Relaxed structures: LaTaO4

Biaxial strain was applied to LaTaO4 in the (001) plane. Positive strain is tensile. Indices refer to the conventional cell of the ordered crystal (Cmc21). The atoms and the rest of the lattice relaxed, so that the only stress is the imposed one.

LaTaO4 (Cmc21), -1.5% biaxial strain in the (001) plane, relaxed in PBE (VASP):
{"group": "Cmc2_1", "cell": {"a": 3.912, "b": 14.769, "c": 5.749}, "sites": [["La", "4a", 0, 0.1727, 0.1635], ["O", "4a", 0, 0.0858, 0.758], ["O", "4a", 0, 0.2999, 0.4199], ["O", "4a", 0, 0.3385, 0.9489], ["O", "4a", 0, 0.4685, 0.5609], ["Ta", "4a", 0, 0.4157, 0.2154]]}

LaTaO4 (Cmc21), +1.5% biaxial strain in the (001) plane, relaxed in PBE (VASP):
{"group": "Cmc2_1", "cell": {"a": 4.032, "b": 15.218, "c": 5.596}, "sites": [["La", "4a", 0, 0.1786, 0.1722], ["O", "4a", 0, 0.0909, 0.7469], ["O", "4a", 0, 0.3033, 0.4314], ["O", "4a", 0, 0.3342, 0.9493], ["O", "4a", 0, 0.4748, 0.5491], ["Ta", "4a", 0, 0.4149, 0.2176]]}

LaTaO4 (Cmc21), +3% biaxial strain in the (001) plane, relaxed in PBE (VASP):
{"group": "Cmc2_1", "cell": {"a": 4.091, "b": 15.443, "c": 5.539}, "sites": [["La", "4a", 0, 0.1814, 0.8241], ["O", "4a", 0, 0.0927, 0.2559], ["O", "4a", 0, 0.305, 0.5637], ["O", "4a", 0, 0.3321, 0.0496], ["O", "4a", 0, 0.4783, 0.4582], ["Ta", "4a", 0, 0.4144, 0.7819]]}

LaTaO4 (Cmc21), +3% biaxial strain in the (001) plane, other dimensions held, relaxed in PBE (VASP):
{"group": "Cmc2_1", "cell": {"a": 4.091, "b": 15.443, "c": 5.665}, "sites": [["La", "4a", 0, 0.1835, 0.8282], ["O", "4a", 0, 0.0926, 0.2508], ["O", "4a", 0, 0.3055, 0.5634], ["O", "4a", 0, 0.3316, 0.0437], ["O", "4a", 0, 0.4807, 0.4653], ["Ta", "4a", 0, 0.4148, 0.782]]}
